Ga3SbN4 (Cm)

Ga3SbN4 was built from Ga3AlN4 (Cm; itself made from GaN by substitution) by replacing Al by Sb.

We optimised the atoms and lattice with plane-wave r2SCAN in our DFT code, keeping the symmetry. We then ran the hybrid HSE06@PBE (GPAW) on the result. For comparison we relaxed it with PBEsol (our DFT code) and the machine-learned potential MACE-MPA-0.

Computing times, on virtual CPUs of a shared Intel Xeon (Granite Rapids) server
Method | k-points | One run
r2SCAN (our DFT code) | 8×5×8 | 3.2 min on 1 CPU
r2SCAN (VASP) | 8×5×8 | not given
PBEsol (our DFT code) | 8×5×8 | 98 s on 1 CPU
r2SCAN+rVV10 (VASP) | 8×5×8 | not given
HSE06@PBE (GPAW) | 5×3×5 | not given
MACE-MPA-0 | n/a | under 1 s on 1 CPU
One run is the wall time to compute the 8-atom cell from scratch, at fixed geometry with those k-points, plus any analysis of its bands, orbitals and charges, which differs between methods.

The HSE06@PBE k-mesh misses a band edge, which was reached by a step of 0.36 eV along the r2SCAN bands. In r2SCAN, the conduction edge lies off the points of symmetry and was only roughly located, which at times puts the electron mass 10% or more off. In r2SCAN, the valence edge lies off the points of symmetry and was only roughly located, which at times puts the hole mass 10% or more off.

The crystal is monoclinic (Cm). Its primitive cell in fractional coordinates:
a, b, c = 3.268, 5.477, 6.762 Å; α, β, γ = 61.63°, 103.99°, 90°
N 0.5203 0.1416 0.0406
N 0.3434 0.9817 0.6869
N 0.0755 0.575 0.151
N 0.8057 0.5331 0.6115
Sb 0.7438 0.9628 0.4877
Ga 0.9907 0.3381 0.9814
Ga 0.256 0.4126 0.512
Ga 0.5144 0.8051 0.0288

Ga has 4 N at 1.88 to 2.12 Å; Sb has 3 N at 2.08 to 2.13 Å.

At 0 K, PBEsol finds it unstable against strain.

Band gap (eV): r2SCAN gives 0.60, HSE06@PBE gives 1.10, PBEsol gives 0.29
Formation energy (eV/atom): r2SCAN gives −0.102, PBEsol gives −0.094, MACE-MPA-0 gives −0.060
Volume per atom (Å³): r2SCAN gives 12.80, PBEsol gives 12.71, MACE-MPA-0 gives 13.44
Harmonic-mean electron mass (m_e): r2SCAN gives 0.356
Harmonic-mean hole mass (m_e): r2SCAN gives 0.88
Highest TO phonon at Γ (cm⁻¹): PBEsol gives 699, MACE-MPA-0 gives 594

In r2SCAN the gap is indirect; the valence edge is mainly N p.